Relaxed structures: Ti2N2O

In Ti2N2O, every Ti atom was replaced by Ge or Hf. Each began in the structure of Ti2N2O, and the atoms and the lattice relaxed within its symmetry.

Hf2N2O (Cmc21), relaxed in PBEsol:
{"group": "Cmc2_1", "cell": {"a": 10.877, "b": 6.3, "c": 5.798}, "sites": [["Hf", "8b", 0.1767, 0.1625, 0.2723], ["N", "8b", 0.2291, 0.1028, 0.6037], ["O", "4a", 0, 0.1959, 0.2406]]}

Ge2N2O (Cmc21), held on the lattice of Ti2N2O, relaxed in PBEsol:
{"group": "Cmc2_1", "cell": {"a": 10.01, "b": 5.981, "c": 5.423}, "sites": [["Ge", "8b", 0.1777, 0.1464, 0.2725], ["N", "8b", 0.2265, 0.122, 0.6092], ["O", "4a", 0, 0.1888, 0.2293]]}
